Magnetic moments of NbVZn4 (P63/mmc)

The starting structure is that of NbZn2 (P63/mmc), with the Nb on one of its sites replaced by V.

Method
VASP relaxed the atoms and the lattice in PBE, with PBE PAW potentials (V_pv, Zn, Nb_pv), a 520 eV cutoff, Gaussian smearing of 0.1 eV and 6×6×2 k-points along the computed cell's own vectors. The spins are collinear and spin–orbit coupling is left out, so no moment has an orbital part. An atom's moment is the part within a sphere round it, so the atoms' moments needn't add up to the cell's. In a test, such moments on V to Ni lay typically 0.2 to 0.4 μB from measured ordered moments. In a test, a search of spin orders like the one below ended with antiparallel spins for three in four known antiferromagnets, and with parallel ones for seven in eight ferromagnets.

Computing times, on virtual CPUs of a shared Intel Xeon server
Method | k-points | Work | Runs | Total CPU time
PBE (VASP) | 6×6×2 | 1 cell of 24 atoms, relaxed | 7 | 8.1 h
A total includes any relaxation, mostly from another method's geometry, and further runs for band edges, spin states, other properties or references, whose cells and meshes can differ.

The PBE formation energy is against the pure elements, each relaxed by the same method, and has no fitted corrections. In a test on known compounds, such values lay typically 0.05 eV per atom from measured enthalpies, and over 0.18 in one case of ten. It doesn't show whether the crystal is stable against other compounds.

Structure
The crystal is hexagonal (P63/mmc). Its 24-atom cell in POSCAR format:
NbVZn4
1.0
5.0054 0 0
-2.5027 4.3348 0
0 0 16.2234
V Zn Nb
4 16 4
Direct
0.3333 0.6667 0.6566
0.6667 0.3333 0.1566
0.6667 0.3333 0.3434
0.3333 0.6667 0.8434
0.8391 0.6782 0.75
0.1609 0.8391 0.25
0.6782 0.8391 0.25
0.3218 0.1609 0.75
0.8391 0.1609 0.75
0.1609 0.3218 0.25
0.5 0 0.5
0.5 0.5 0
0.3333 0.6667 0.1271
0.6667 0.3333 0.6271
0.6667 0.3333 0.8729
0.3333 0.6667 0.3729
0.5 0 0
0.5 0.5 0.5
0 0.5 0.5
0 0.5 0
0 0 0.4085
0 0 0.9085
0 0 0.5915
0 0 0.0915

Spin moments in μB, in the same order of atoms:
PBE: 1.09 1.09 −1.09 −1.09 0.00 0.00 0.00 0.00 0.00 0.00 0.00 0.00 −0.01 −0.01 0.01 0.01 0.00 0.00 0.00 0.00 0.19 0.19 −0.19 −0.19

Results
Net spin moment of the 24-atom cell: PBE gives 0.00 μB
Formation energy: PBE gives −0.045 eV/atom
Volume: PBE gives 14.67 Å³ per atom

In PBE the state given has antiparallel spins that cancel, and no gap or one of under 0.1 eV. Its spins started with sizes of 2.5 μB on V. The crystal was first relaxed from a start with parallel spins, and two other patterns of signs were then tried at that geometry. The lower lay 6 meV per atom of V below the first state, so it was relaxed in its turn and is the one given. The first had no atom with a moment of 0.1 μB or more, with a net moment of 0.00 μB for this cell. So small a difference leaves the true order open. The relaxation kept the symmetry of the atoms and their starting spins. Any distortions of under 0.02 Å were then averaged out.